Crystal record: Nb4CN4 (I4/m)

This crystal was modelled from Ta4N5 (I4/m) by replacing Ta by Nb, then replacing 20% of the N by C in an ordered pattern.

How was it computed?
The geometry is from PBEsol (VASP, 520 eV cutoff) under symmetry constraints. Values from the machine-learned potential PET-OMAD-S follow a separate relaxation.

Computing times, on virtual CPUs of a shared server
Method | k-points | One run
PBEsol (VASP) | 9×9×9 | 4.1 min on 2 CPUs
PET-OMAD-S | n/a | under 1 s on 1 CPU
One run is the wall time to compute the 9-atom cell from scratch, at fixed geometry with those k-points, plus any analysis of its bands, orbitals and charges, which differs between methods.

The density of states is a broadened average over interpolated bands, and can be 20% or more from the value at the Fermi level itself. The formation energy's elemental references include diamond-cubic C.

Where are the atoms?
data_Nb4CN4
_symmetry_space_group_name_H-M 'I4/m'
_symmetry_Int_Tables_number 87
_cell_length_a 6.945
_cell_length_b 6.945
_cell_length_c 4.218
_cell_angle_alpha 90
_cell_angle_beta 90
_cell_angle_gamma 90
loop_
_atom_site_label
_atom_site_fract_x
_atom_site_fract_y
_atom_site_fract_z
C1 0 0 0.5
N1 0.0977 0.3116 0
Nb1 0.3975 0.2177 0

What does the calculation predict?
Property | Method and value
Formation energy (eV/atom) | PBEsol gives −1.026, PET-OMAD-S gives −0.993
Volume per atom (Å³) | PBEsol gives 11.30, PET-OMAD-S gives 11.27
Bulk modulus (GPa) | PET-OMAD-S gives 261
Density of states within 0.4 eV of E_F (states/eV per atom) | PBEsol gives 0.25

It has no band gap in PBEsol, and the states at the Fermi level are mainly Nb d and N p.

What is known of its stability?
At 0 K, PET-OMAD-S finds no imaginary vibration in a supercell of 72 atoms. Its PBEsol energy of mixing from Nb4N5 and Nb4C5 in the I4/m structure is +8 meV/atom.